Relaxed structures: Ga3AlN2P2

In Ga3AlN2P2, a fraction x of the P atoms was replaced by As. Every composition used one cell of 8 atoms with 2 of these sites, and the atoms and the lattice relaxed.

Ga3AlN2P2 (Cmm2), relaxed in LDA (VASP):
{"group": "Cmm2", "cell": {"a": 6.958, "b": 6.982, "c": 4.9}, "sites": [["Al", "2a", 0, 0, 0.0593], ["Ga", "2b", 0, 0.5, 0.0387], ["Ga", "4c", 0.25, 0.25, 0.456], ["N", "4d", 0.2465, 0, 0.2444], ["P", "4e", 0, 0.2458, 0.7506]]}

Ga3AlN2AsP (Cm), relaxed in LDA (VASP):
{"group": "Cm", "cell": {"a": 7.051, "b": 7.017, "c": 4.961, "beta": 90.07}, "sites": [["Al", "2a", 0.0038, 0, 0.9352], ["As", "2a", 0.2551, 0.5, 0.2486], ["Ga", "2a", 0.4958, 0, 0.957], ["Ga", "4b", 0.2499, 0.2463, 0.5492], ["N", "4b", 0.0001, 0.2463, 0.7557], ["P", "2a", 0.2452, 0, 0.2494]]}

Ga3AlN2As2 (Cmm2), relaxed in LDA (VASP):
{"group": "Cmm2", "cell": {"a": 7.06, "b": 7.116, "c": 5.038}, "sites": [["Al", "2a", 0, 0, 0.0705], ["As", "4e", 0, 0.2442, 0.7515], ["Ga", "2b", 0, 0.5, 0.0475], ["Ga", "4c", 0.25, 0.25, 0.4449], ["N", "4d", 0.2461, 0, 0.2445]]}
